Relaxed structures: Nb4W5

A uniaxial stress strained Nb4W5 along [110]. Positive strain is tensile. The atoms and the rest of the lattice relaxed, so that the only stress is the imposed one.

Nb4W5 (I4/mmm), relaxed in r2SCAN:
{"group": "I4/mmm", "cell": {"a": 9.676, "c": 3.208}, "sites": [["Nb", "8i", 0, 0.3277, 0], ["W", "2a", 0, 0, 0], ["W", "8h", 0.166, 0.166, 0.5]]}

Nb4W5 (I4/mmm), relaxed in PBEsol:
{"group": "I4/mmm", "cell": {"a": 9.611, "c": 3.189}, "sites": [["Nb", "8i", 0, 0.3285, 0], ["W", "2a", 0, 0, 0], ["W", "8h", 0.1661, 0.1661, 0.5]]}

Nb4W5 (I4/mmm), relaxed in r2SCAN+D3(BJ)+SOC:
{"group": "I4/mmm", "cell": {"a": 9.636, "c": 3.194}, "sites": [["Nb", "8i", 0, 0.3281, 0], ["W", "2a", 0, 0, 0], ["W", "8h", 0.166, 0.166, 0.5]]}

Nb4W5 (I4/mmm), relaxed in HSE06:
{"group": "I4/mmm", "cell": {"a": 9.652, "c": 3.197}, "sites": [["Nb", "8i", 0, 0.3275, 0], ["W", "2a", 0, 0, 0], ["W", "8h", 0.1661, 0.1661, 0.5]]}

Nb4W5 (I4/mmm), +1.2% uniaxial strain along [110], relaxed in r2SCAN:
{"group": "Fmmm", "cell": {"a": 3.201, "b": 13.598, "c": 13.848}, "sites": [["Nb", "16m", 0, 0.1638, 0.1638], ["W", "4a", 0, 0, 0], ["W", "8h", 0, 0.1661, 0.5], ["W", "8i", 0, 0, 0.334]]}

Nb4W5 (I4/mmm), +1.2% uniaxial strain along [110], relaxed in PBEsol:
{"group": "Fmmm", "cell": {"a": 3.181, "b": 13.519, "c": 13.754}, "sites": [["Nb", "16m", 0, 0.1642, 0.1642], ["W", "4a", 0, 0, 0], ["W", "8h", 0, 0.1661, 0.5], ["W", "8i", 0, 0, 0.3339]]}

Nb4W5 (I4/mmm), +1.2% uniaxial strain along [110], relaxed in HSE06:
{"group": "Fmmm", "cell": {"a": 3.192, "b": 13.546, "c": 13.813}, "sites": [["Nb", "16m", 0, 0.1637, 0.1638], ["W", "4a", 0, 0, 0], ["W", "8h", 0, 0.1662, 0.5], ["W", "8i", 0, 0, 0.334]]}

Nb4W5 (I4/mmm), +2.4% uniaxial strain along [110], relaxed in r2SCAN:
{"group": "Fmmm", "cell": {"a": 3.195, "b": 13.519, "c": 14.013}, "sites": [["Nb", "16m", 0, 0.1638, 0.1638], ["W", "4a", 0, 0, 0], ["W", "8h", 0, 0.1661, 0.5], ["W", "8i", 0, 0, 0.3341]]}

Nb4W5 (I4/mmm), +2.4% uniaxial strain along [110], relaxed in PBEsol:
{"group": "Fmmm", "cell": {"a": 3.174, "b": 13.443, "c": 13.918}, "sites": [["Nb", "16m", 0, 0.1642, 0.1641], ["W", "4a", 0, 0, 0], ["W", "8h", 0, 0.1662, 0.5], ["W", "8i", 0, 0, 0.334]]}

Nb4W5 (I4/mmm), +2.4% uniaxial strain along [110], relaxed in HSE06:
{"group": "Fmmm", "cell": {"a": 3.187, "b": 13.464, "c": 13.977}, "sites": [["Nb", "16m", 0, 0.1636, 0.1638], ["W", "4a", 0, 0, 0], ["W", "8h", 0, 0.1662, 0.5], ["W", "8i", 0, 0, 0.3341]]}

Nb4W5 (I4/mmm), +3.6% uniaxial strain along [110], relaxed in r2SCAN:
{"group": "Fmmm", "cell": {"a": 3.19, "b": 13.445, "c": 14.177}, "sites": [["Nb", "16m", 0, 0.1637, 0.1638], ["W", "4a", 0, 0, 0], ["W", "8h", 0, 0.1661, 0.5], ["W", "8i", 0, 0, 0.3342]]}

Nb4W5 (I4/mmm), +3.6% uniaxial strain along [110], relaxed in PBEsol:
{"group": "Fmmm", "cell": {"a": 3.168, "b": 13.372, "c": 14.081}, "sites": [["Nb", "16m", 0, 0.1641, 0.1641], ["W", "4a", 0, 0, 0], ["W", "8h", 0, 0.1662, 0.5], ["W", "8i", 0, 0, 0.3341]]}

Nb4W5 (I4/mmm), +3.6% uniaxial strain along [110], relaxed in r2SCAN+D3(BJ)+SOC:
{"group": "Fmmm", "cell": {"a": 3.174, "b": 13.403, "c": 14.118}, "sites": [["Nb", "16m", 0, 0.1639, 0.1639], ["W", "4a", 0, 0, 0], ["W", "8h", 0, 0.1661, 0.5], ["W", "8i", 0, 0, 0.3342]]}

Nb4W5 (I4/mmm), +3.6% uniaxial strain along [110], relaxed in HSE06:
{"group": "Fmmm", "cell": {"a": 3.182, "b": 13.392, "c": 14.141}, "sites": [["Nb", "16m", 0, 0.1636, 0.1638], ["W", "4a", 0, 0, 0], ["W", "8h", 0, 0.1662, 0.5], ["W", "8i", 0, 0, 0.3341]]}

Nb4W5 (I4/mmm), +3.6% uniaxial strain along [110], other dimensions held, relaxed in r2SCAN:
{"group": "Fmmm", "cell": {"a": 3.208, "b": 13.684, "c": 14.177}, "sites": [["Nb", "16m", 0, 0.1633, 0.1635], ["W", "4a", 0, 0, 0], ["W", "8h", 0, 0.1661, 0.5], ["W", "8i", 0, 0, 0.3342]]}

Nb4W5 (I4/mmm), +3.6% uniaxial strain along [110], other dimensions held, relaxed in PBEsol:
{"group": "Fmmm", "cell": {"a": 3.189, "b": 13.591, "c": 14.081}, "sites": [["Nb", "16m", 0, 0.1638, 0.1638], ["W", "4a", 0, 0, 0], ["W", "8h", 0, 0.1661, 0.5], ["W", "8i", 0, 0, 0.3341]]}

Nb4W5 (I4/mmm), +3.6% uniaxial strain along [110], other dimensions held, relaxed in HSE06:
{"group": "Fmmm", "cell": {"a": 3.198, "b": 13.649, "c": 14.141}, "sites": [["Nb", "16m", 0, 0.1632, 0.1635], ["W", "4a", 0, 0, 0], ["W", "8h", 0, 0.1662, 0.5], ["W", "8i", 0, 0, 0.3342]]}
